Relaxed structures: GaAlNAs

A uniaxial stress strained GaAlNAs along [100]. Positive strain is tensile. Indices refer to the conventional cell of the ordered crystal (Pmm2). On the tetragonal axes of the simpler crystal in which Al and Ga aren't told apart, [100] is of the type <100>. The atoms and the rest of the lattice relaxed, so that the only stress is the imposed one.

GaAlNAs (Pmm2), relaxed in r2SCAN (our DFT code):
{"group": "Pmm2", "cell": {"a": 3.539, "b": 3.619, "c": 5.01}, "sites": [["Al", "1d", 0.5, 0.5, 0.5624], ["As", "1c", 0.5, 0, 0.2546], ["Ga", "1a", 0, 0, 0.9462], ["N", "1b", 0, 0.5, 0.7368]]}

GaAlNAs (Pmm2), relaxed in LDA (VASP):
{"group": "Pmm2", "cell": {"a": 3.478, "b": 3.594, "c": 5.011}, "sites": [["Al", "1d", 0.5, 0.5, 0.5643], ["As", "1c", 0.5, 0, 0.2554], ["Ga", "1a", 0, 0, 0.941], ["N", "1b", 0, 0.5, 0.7393]]}

GaAlNAs (Pmm2), relaxed in rSCAN (VASP):
{"group": "Pmm2", "cell": {"a": 3.532, "b": 3.621, "c": 5.014}, "sites": [["Al", "1d", 0.5, 0.5, 0.5624], ["As", "1c", 0.5, 0, 0.2554], ["Ga", "1a", 0, 0, 0.9461], ["N", "1b", 0, 0.5, 0.7361]]}

GaAlNAs (Pmm2), -0.75% uniaxial strain along [100], relaxed in r2SCAN (our DFT code):
{"group": "Pmm2", "cell": {"a": 3.512, "b": 3.62, "c": 5.034}, "sites": [["Al", "1d", 0.5, 0.5, 0.5618], ["As", "1c", 0.5, 0, 0.2553], ["Ga", "1a", 0, 0, 0.9454], ["N", "1b", 0, 0.5, 0.7375]]}

GaAlNAs (Pmm2), -0.75% uniaxial strain along [100], relaxed in PBE (Quantum ESPRESSO):
{"group": "Pmm2", "cell": {"a": 3.507, "b": 3.681, "c": 5.135}, "sites": [["Al", "1d", 0.5, 0.5, 0.5621], ["As", "1c", 0.5, 0, 0.2591], ["Ga", "1a", 0, 0, 0.9409], ["N", "1b", 0, 0.5, 0.738]]}

GaAlNAs (Pmm2), -0.75% uniaxial strain along [100], relaxed in LDA (VASP):
{"group": "Pmm2", "cell": {"a": 3.451, "b": 3.595, "c": 5.035}, "sites": [["Al", "1d", 0.5, 0.5, 0.5636], ["As", "1c", 0.5, 0, 0.2562], ["Ga", "1a", 0, 0, 0.9401], ["N", "1b", 0, 0.5, 0.7401]]}

GaAlNAs (Pmm2), +0.75% uniaxial strain along [100], relaxed in r2SCAN (our DFT code):
{"group": "Pmm2", "cell": {"a": 3.565, "b": 3.618, "c": 4.988}, "sites": [["Al", "1d", 0.5, 0.5, 0.5632], ["As", "1c", 0.5, 0, 0.2538], ["Ga", "1a", 0, 0, 0.9468], ["N", "1b", 0, 0.5, 0.7362]]}

GaAlNAs (Pmm2), +0.75% uniaxial strain along [100], relaxed in PBE (Quantum ESPRESSO):
{"group": "Pmm2", "cell": {"a": 3.56, "b": 3.672, "c": 5.089}, "sites": [["Al", "1d", 0.5, 0.5, 0.5631], ["As", "1c", 0.5, 0, 0.2573], ["Ga", "1a", 0, 0, 0.9431], ["N", "1b", 0, 0.5, 0.7365]]}

GaAlNAs (Pmm2), +0.75% uniaxial strain along [100], relaxed in LDA (VASP):
{"group": "Pmm2", "cell": {"a": 3.504, "b": 3.586, "c": 4.99}, "sites": [["Al", "1d", 0.5, 0.5, 0.565], ["As", "1c", 0.5, 0, 0.2542], ["Ga", "1a", 0, 0, 0.9424], ["N", "1b", 0, 0.5, 0.7384]]}

GaAlNAs (Pmm2), +1.5% uniaxial strain along [100], relaxed in r2SCAN (our DFT code):
{"group": "Pmm2", "cell": {"a": 3.592, "b": 3.616, "c": 4.967}, "sites": [["Al", "1d", 0.5, 0.5, 0.5641], ["As", "1c", 0.5, 0, 0.253], ["Ga", "1a", 0, 0, 0.9474], ["N", "1b", 0, 0.5, 0.7356]]}

GaAlNAs (Pmm2), +1.5% uniaxial strain along [100], relaxed in PBE (Quantum ESPRESSO):
{"group": "Pmm2", "cell": {"a": 3.586, "b": 3.669, "c": 5.065}, "sites": [["Al", "1d", 0.5, 0.5, 0.5636], ["As", "1c", 0.5, 0, 0.2565], ["Ga", "1a", 0, 0, 0.9441], ["N", "1b", 0, 0.5, 0.7358]]}

GaAlNAs (Pmm2), +1.5% uniaxial strain along [100], relaxed in LDA (VASP):
{"group": "Pmm2", "cell": {"a": 3.53, "b": 3.565, "c": 4.98}, "sites": [["Al", "1d", 0.5, 0.5, 0.5664], ["As", "1c", 0.5, 0, 0.2519], ["Ga", "1a", 0, 0, 0.9441], ["N", "1b", 0, 0.5, 0.7376]]}

GaAlNAs (Pmm2), +1.5% uniaxial strain along [100], relaxed in rSCAN (VASP):
{"group": "Pmm2", "cell": {"a": 3.585, "b": 3.618, "c": 4.97}, "sites": [["Al", "1d", 0.5, 0.5, 0.5641], ["As", "1c", 0.5, 0, 0.2538], ["Ga", "1a", 0, 0, 0.947], ["N", "1b", 0, 0.5, 0.7351]]}

GaAlNAs (Pmm2), +1.5% uniaxial strain along [100], other dimensions held, relaxed in r2SCAN (our DFT code):
{"group": "Pmm2", "cell": {"a": 3.592, "b": 3.62, "c": 5.009}, "sites": [["Al", "1d", 0.5, 0.5, 0.5632], ["As", "1c", 0.5, 0, 0.253], ["Ga", "1a", 0, 0, 0.9479], ["N", "1b", 0, 0.5, 0.7359]]}

GaAlNAs (Pmm2), +1.5% uniaxial strain along [100], other dimensions held, relaxed in PBE (Quantum ESPRESSO):
{"group": "Pmm2", "cell": {"a": 3.586, "b": 3.676, "c": 5.113}, "sites": [["Al", "1d", 0.5, 0.5, 0.5629], ["As", "1c", 0.5, 0, 0.2566], ["Ga", "1a", 0, 0, 0.9445], ["N", "1b", 0, 0.5, 0.736]]}

GaAlNAs (Pmm2), +1.5% uniaxial strain along [100], other dimensions held, relaxed in LDA (VASP):
{"group": "Pmm2", "cell": {"a": 3.53, "b": 3.594, "c": 5.012}, "sites": [["Al", "1d", 0.5, 0.5, 0.5651], ["As", "1c", 0.5, 0, 0.2533], ["Ga", "1a", 0, 0, 0.9438], ["N", "1b", 0, 0.5, 0.7379]]}
